Relaxed structures: C6H11I3N2O

Hydrostatic pressure was applied to C6H11I3N2O. The atoms and the lattice relaxed at each pressure.

C6H11I3N2O (P21/c), relaxed in PBEsol (our DFT code):
{"group": "P2_1/c", "cell": {"a": 7.379, "b": 15.221, "c": 11.622, "beta": 96.43}, "sites": [["C", "4e", 0.2323, 0.5648, 0.0241], ["C", "4e", 0.234, 0.6544, 0.0298], ["C", "4e", 0.2696, 0.0576, 0.6697], ["C", "4e", 0.2755, 0.7346, 0.6886], ["C", "4e", 0.2764, 0.6029, 0.2095], ["C", "4e", 0.31, 0.5991, 0.3382], ["H", "4e", 0.0719, 0.6264, 0.3891], ["H", "4e", 0.1477, 0.7164, 0.7231], ["H", "4e", 0.1698, 0.0717, 0.731], ["H", "4e", 0.216, 0.5204, 0.9501], ["H", "4e", 0.2169, 0.7054, 0.9635], ["H", "4e", 0.2395, 0.0979, 0.5914], ["H", "4e", 0.2981, 0.6906, 0.6168], ["H", "4e", 0.3015, 0.5299, 0.3662], ["H", "4e", 0.3903, 0.7297, 0.7573], ["H", "4e", 0.4079, 0.0727, 0.7109], ["H", "4e", 0.4513, 0.6213, 0.3659], ["I", "4e", 0.1864, 0.0068, 0.1776], ["I", "4e", 0.2295, 0.1657, 0.3371], ["I", "4e", 0.2397, 0.1817, 0.9799], ["N", "4e", 0.2583, 0.5343, 0.136], ["N", "4e", 0.2629, 0.6763, 0.1448], ["O", "4e", 0.193, 0.6545, 0.3934]]}

C6H11I3N2O (P21/c), relaxed in r2SCAN (our DFT code):
{"group": "P2_1/c", "cell": {"a": 7.383, "b": 15.59, "c": 11.716, "beta": 95.33}, "sites": [["C", "4e", 0.2325, 0.5642, 0.0265], ["C", "4e", 0.2332, 0.6513, 0.0315], ["C", "4e", 0.2703, 0.0553, 0.671], ["C", "4e", 0.272, 0.7389, 0.6876], ["C", "4e", 0.2743, 0.6021, 0.2094], ["C", "4e", 0.3082, 0.5994, 0.3371], ["H", "4e", 0.0725, 0.626, 0.3911], ["H", "4e", 0.1448, 0.7211, 0.7212], ["H", "4e", 0.1712, 0.0693, 0.7317], ["H", "4e", 0.2164, 0.6999, 0.9659], ["H", "4e", 0.2173, 0.5209, 0.9547], ["H", "4e", 0.2415, 0.0939, 0.5943], ["H", "4e", 0.2971, 0.6974, 0.6164], ["H", "4e", 0.3009, 0.5329, 0.366], ["H", "4e", 0.3839, 0.7339, 0.7546], ["H", "4e", 0.4068, 0.0693, 0.7099], ["H", "4e", 0.4464, 0.6221, 0.3617], ["I", "4e", 0.1915, 0.5003, 0.6763], ["I", "4e", 0.2344, 0.155, 0.3306], ["I", "4e", 0.2543, 0.194, 0.9726], ["N", "4e", 0.2578, 0.5349, 0.1377], ["N", "4e", 0.2604, 0.6733, 0.1451], ["O", "4e", 0.1903, 0.6538, 0.3922]]}

C6H11I3N2O (P21/c), relaxed in HSE06 (our DFT code):
{"group": "P2_1/c", "cell": {"a": 7.76, "b": 15.705, "c": 12.209, "beta": 95.76}, "sites": [["C", "4e", 0.2349, 0.6549, 0.0376], ["C", "4e", 0.2386, 0.5687, 0.0348], ["C", "4e", 0.2617, 0.7344, 0.6847], ["C", "4e", 0.271, 0.6086, 0.2088], ["C", "4e", 0.2749, 0.0474, 0.676], ["C", "4e", 0.2973, 0.6071, 0.3317], ["H", "4e", 0.0672, 0.6299, 0.3753], ["H", "4e", 0.1388, 0.7175, 0.7146], ["H", "4e", 0.1782, 0.0617, 0.7321], ["H", "4e", 0.2184, 0.7018, 0.9731], ["H", "4e", 0.2279, 0.5251, 0.9664], ["H", "4e", 0.252, 0.087, 0.603], ["H", "4e", 0.286, 0.6934, 0.6163], ["H", "4e", 0.2943, 0.5411, 0.3596], ["H", "4e", 0.3659, 0.7272, 0.7506], ["H", "4e", 0.4043, 0.0599, 0.716], ["H", "4e", 0.4265, 0.6318, 0.3583], ["I", "4e", 0.1943, 0.0094, 0.2016], ["I", "4e", 0.24, 0.1633, 0.3485], ["I", "4e", 0.2633, 0.1895, 0.9848], ["N", "4e", 0.2563, 0.6782, 0.1459], ["N", "4e", 0.2608, 0.5412, 0.1418], ["O", "4e", 0.1782, 0.6584, 0.3805]]}

C6H11I3N2O (P21/c), relaxed in LDA (CP2K):
{"group": "P2_1/c", "cell": {"a": 6.969, "b": 15.054, "c": 11.089, "beta": 95.4}, "sites": [["C", "4e", 0.23, 0.5644, 0.0159], ["C", "4e", 0.2316, 0.6546, 0.0229], ["C", "4e", 0.2682, 0.0599, 0.6664], ["C", "4e", 0.2724, 0.6014, 0.2097], ["C", "4e", 0.2736, 0.735, 0.69], ["C", "4e", 0.3076, 0.5968, 0.3429], ["H", "4e", 0.0613, 0.6308, 0.4038], ["H", "4e", 0.1396, 0.7171, 0.729], ["H", "4e", 0.1641, 0.0747, 0.7326], ["H", "4e", 0.2144, 0.52, 0.9381], ["H", "4e", 0.2155, 0.7069, 0.9547], ["H", "4e", 0.2353, 0.1005, 0.5847], ["H", "4e", 0.2921, 0.5272, 0.3726], ["H", "4e", 0.2955, 0.6901, 0.6144], ["H", "4e", 0.3965, 0.7302, 0.7595], ["H", "4e", 0.4145, 0.0753, 0.7073], ["H", "4e", 0.459, 0.6158, 0.3698], ["I", "4e", 0.1896, 0.5028, 0.6657], ["I", "4e", 0.2351, 0.1589, 0.3295], ["I", "4e", 0.2502, 0.1807, 0.9711], ["N", "4e", 0.2551, 0.5327, 0.1323], ["N", "4e", 0.2597, 0.6758, 0.1431], ["O", "4e", 0.1922, 0.6559, 0.403]]}

C6H11I3N2O (P21/c), at 2 GPa, relaxed in PBEsol (our DFT code):
{"group": "P2_1/c", "cell": {"a": 6.786, "b": 14.757, "c": 10.905, "beta": 96.72}, "sites": [["C", "4e", 0.248, 0.5629, 0.019], ["C", "4e", 0.2546, 0.6548, 0.0329], ["C", "4e", 0.2796, 0.0699, 0.6639], ["C", "4e", 0.2911, 0.5931, 0.2195], ["C", "4e", 0.303, 0.739, 0.7111], ["C", "4e", 0.324, 0.5829, 0.3559], ["H", "4e", 0.0788, 0.6255, 0.4157], ["H", "4e", 0.161, 0.7179, 0.7416], ["H", "4e", 0.1726, 0.0862, 0.7292], ["H", "4e", 0.2292, 0.5208, 0.9365], ["H", "4e", 0.2417, 0.7107, 0.967], ["H", "4e", 0.2429, 0.108, 0.5778], ["H", "4e", 0.2908, 0.5122, 0.3808], ["H", "4e", 0.3428, 0.6922, 0.6396], ["H", "4e", 0.4202, 0.7397, 0.7898], ["H", "4e", 0.4301, 0.0878, 0.7059], ["H", "4e", 0.4831, 0.5945, 0.3873], ["I", "4e", 0.174, 0.5096, 0.6655], ["I", "4e", 0.2139, 0.1533, 0.3215], ["I", "4e", 0.2375, 0.1885, 0.9721], ["N", "4e", 0.2709, 0.5261, 0.1355], ["N", "4e", 0.2834, 0.6716, 0.1571], ["O", "4e", 0.2171, 0.6465, 0.418]]}

C6H11I3N2O (P21/c), at 2 GPa, relaxed in r2SCAN (our DFT code):
{"group": "P2_1/c", "cell": {"a": 6.873, "b": 15.035, "c": 11.03, "beta": 96.77}, "sites": [["C", "4e", 0.2296, 0.5628, 0.0212], ["C", "4e", 0.2345, 0.6526, 0.0345], ["C", "4e", 0.2617, 0.068, 0.6642], ["C", "4e", 0.2714, 0.5926, 0.2191], ["C", "4e", 0.2808, 0.7421, 0.7101], ["C", "4e", 0.3049, 0.5835, 0.3544], ["H", "4e", 0.0633, 0.6233, 0.4137], ["H", "4e", 0.1424, 0.7221, 0.7408], ["H", "4e", 0.1576, 0.0841, 0.7279], ["H", "4e", 0.213, 0.5217, 0.9409], ["H", "4e", 0.2211, 0.7064, 0.9696], ["H", "4e", 0.2249, 0.1042, 0.5794], ["H", "4e", 0.2756, 0.5149, 0.3797], ["H", "4e", 0.3179, 0.6973, 0.6392], ["H", "4e", 0.3966, 0.742, 0.7864], ["H", "4e", 0.4091, 0.0856, 0.7043], ["H", "4e", 0.4591, 0.5968, 0.3847], ["I", "4e", 0.1967, 0.512, 0.6665], ["I", "4e", 0.2359, 0.1492, 0.3205], ["I", "4e", 0.2603, 0.1948, 0.97], ["N", "4e", 0.2525, 0.5268, 0.1367], ["N", "4e", 0.2621, 0.6694, 0.1574], ["O", "4e", 0.1959, 0.6456, 0.4145]]}

C6H11I3N2O (P21/c), at 2 GPa, relaxed in HSE06 (our DFT code):
{"group": "P2_1/c", "cell": {"a": 7.005, "b": 15.029, "c": 11.106, "beta": 96.62}, "sites": [["C", "4e", 0.2477, 0.5637, 0.0241], ["C", "4e", 0.2527, 0.6533, 0.0362], ["C", "4e", 0.2785, 0.0657, 0.6669], ["C", "4e", 0.2891, 0.5946, 0.2192], ["C", "4e", 0.2975, 0.7406, 0.7087], ["C", "4e", 0.3201, 0.5856, 0.3536], ["H", "4e", 0.0831, 0.6244, 0.4122], ["H", "4e", 0.1619, 0.7203, 0.7391], ["H", "4e", 0.1744, 0.0816, 0.7291], ["H", "4e", 0.2302, 0.5224, 0.9445], ["H", "4e", 0.2393, 0.7065, 0.971], ["H", "4e", 0.2446, 0.1026, 0.5831], ["H", "4e", 0.2911, 0.517, 0.3783], ["H", "4e", 0.3337, 0.6958, 0.6382], ["H", "4e", 0.411, 0.7399, 0.7843], ["H", "4e", 0.4222, 0.0831, 0.708], ["H", "4e", 0.4714, 0.5987, 0.3839], ["I", "4e", 0.1809, 0.5082, 0.6705], ["I", "4e", 0.2188, 0.1522, 0.3239], ["I", "4e", 0.2414, 0.1938, 0.9715], ["N", "4e", 0.2703, 0.5285, 0.1385], ["N", "4e", 0.28, 0.6709, 0.1576], ["O", "4e", 0.2124, 0.6469, 0.4125]]}

C6H11I3N2O (P21/c), at 2 GPa, relaxed in B3LYP (our DFT code):
{"group": "P2_1/c", "cell": {"a": 7.212, "b": 15.314, "c": 11.237, "beta": 96.31}, "sites": [["C", "4e", 0.245, 0.5656, 0.028], ["C", "4e", 0.2505, 0.6536, 0.0393], ["C", "4e", 0.2728, 0.0618, 0.6704], ["C", "4e", 0.2831, 0.5967, 0.2211], ["C", "4e", 0.293, 0.7407, 0.7094], ["C", "4e", 0.3121, 0.5885, 0.3545], ["H", "4e", 0.0791, 0.6258, 0.4134], ["H", "4e", 0.1615, 0.7205, 0.7387], ["H", "4e", 0.1718, 0.077, 0.7321], ["H", "4e", 0.2289, 0.5249, 0.9498], ["H", "4e", 0.2382, 0.7052, 0.9743], ["H", "4e", 0.2397, 0.0979, 0.588], ["H", "4e", 0.2853, 0.5214, 0.3798], ["H", "4e", 0.3297, 0.6974, 0.6396], ["H", "4e", 0.4019, 0.7398, 0.7841], ["H", "4e", 0.412, 0.0789, 0.7104], ["H", "4e", 0.4575, 0.6026, 0.3849], ["I", "4e", 0.191, 0.509, 0.6755], ["I", "4e", 0.2244, 0.1519, 0.3284], ["I", "4e", 0.2475, 0.1933, 0.973], ["N", "4e", 0.2654, 0.5313, 0.1418], ["N", "4e", 0.2757, 0.6715, 0.1595], ["O", "4e", 0.2039, 0.6486, 0.4123]]}

C6H11I3N2O (P21/c), at 2 GPa, relaxed in LDA (CP2K):
{"group": "P2_1/c", "cell": {"a": 6.602, "b": 14.713, "c": 10.691, "beta": 96.61}, "sites": [["C", "4e", 0.2455, 0.5648, 0.0175], ["C", "4e", 0.2531, 0.6563, 0.0332], ["C", "4e", 0.2725, 0.0694, 0.6626], ["C", "4e", 0.2844, 0.593, 0.2219], ["C", "4e", 0.3005, 0.7393, 0.7159], ["C", "4e", 0.3128, 0.5813, 0.3596], ["H", "4e", 0.0661, 0.6336, 0.4201], ["H", "4e", 0.155, 0.7178, 0.7471], ["H", "4e", 0.1657, 0.0858, 0.731], ["H", "4e", 0.2283, 0.5234, 0.9327], ["H", "4e", 0.2297, 0.1068, 0.5747], ["H", "4e", 0.2432, 0.7132, 0.9673], ["H", "4e", 0.2675, 0.5115, 0.383], ["H", "4e", 0.3427, 0.6922, 0.6437], ["H", "4e", 0.4208, 0.7404, 0.7961], ["H", "4e", 0.4277, 0.0887, 0.7024], ["H", "4e", 0.4768, 0.587, 0.3934], ["I", "4e", 0.1844, 0.5149, 0.6638], ["I", "4e", 0.2199, 0.1491, 0.3211], ["I", "4e", 0.2498, 0.1886, 0.9724], ["N", "4e", 0.2651, 0.5267, 0.1353], ["N", "4e", 0.2794, 0.672, 0.1598], ["O", "4e", 0.2129, 0.648, 0.4237]]}
